Computed properties of LaIrSb (I41md)

This crystal was derived from LaPtSb (I41md) by replacing Pt by Ir.

Method
r2SCAN: meta-GGA DFT (our DFT code), gave the structure
PBEsol: plane-wave DFT (our DFT code), relaxed for itself

Computing times, on virtual CPUs of a shared AMD EPYC server
Method | k-points | One run
r2SCAN (our DFT code) | 9×9×9 | 98 s on 1 CPU
r2SCAN (VASP) | 9×9×9 | not given
PBEsol (our DFT code) | 9×9×9 | 58 s on 1 CPU
r2SCAN+rVV10+SOC (our DFT code) | 9×9×9 | 2.8 min on 6 CPUs
MS-PBEl (VASP) | 9×9×9 | not given
HSE06 (our DFT code) | 7×7×7 | 62 s on 8 CPUs
HISS (our DFT code) | 7×7×7 | 59 s on 8 CPUs
One run is the wall time to compute the 6-atom cell from scratch, at fixed geometry with those k-points, plus any analysis of its bands, orbitals and charges, which differs between methods.

The plasma energy is the unscreened one, from the bands' slopes on the Fermi surface, which was sampled on a fine grid of its own, and not on the k-mesh. It is not the plasmon's energy, which is shifted by transitions between bands. Among metals that have been measured, Drude fits to optical data mostly come within 10% of such values for simple and noble metals. They are up to about 40% lower for transition metals and their compounds, and lower still for strongly correlated ones. The mean over directions is a root mean square. Spin-orbit coupling can matter with Ir: in tests on metals with 5d elements, it lowered the plasma energy by 5% typically and 17% at most. The product ρλ of resistivity and mean free path follows from the Fermi surface alone, which was sampled on a fine grid of its own, and not on the k-mesh. It assumes one mean free path λ for all electrons, and gives neither ρ nor λ by itself. The smaller it is, the less resistivity a thin film's or wire's surfaces add. As a guide to real films it is rough: among metals that have been measured, fits to resistivity against thickness match it for some, and are larger for most, at times tenfold. The mean over directions is a harmonic one, and can be far from the value in any one direction: here the values in the basal plane and along c differ by a factor of up to 1.7. Spin-orbit coupling can matter with Ir: in tests on W and Pt, it raised ρλ by 10 to 25%.

Structure
The crystal is tetragonal (I41md). Its primitive cell in extended XYZ format, in Å:
6
Lattice="0 -4.2865 0 -4.2865 0 0 2.1432 -2.1432 -8.2335" pbc="T T T"
Sb 0 -4.286 -6.813
Sb 0 -2.143 -2.697
La 0 -4.286 -0.084
La -2.143 -4.286 -4.2
Ir -2.143 -2.143 -1.18
Ir 0 -2.143 -5.297

Properties
Method | Formation energy (eV/atom) | Volume per atom (Å³) | Drude plasma energy (mean over directions), in eV | Resistivity times mean free path, ρλ (mean over directions), in 10⁻¹⁶ Ω m²
r2SCAN | −0.972 | 25.21 | 2.72 | 27.7
PBEsol | −0.803 | 24.47 | 2.68 | 27.4

It has no band gap in r2SCAN. It has none in HSE06 or HISS either.

Stability
At 0 K, PBEsol finds no imaginary vibration in a supercell of 162 atoms, though the machine-learned potential MACE-MPA-0 finds almost no stiffness against one strain.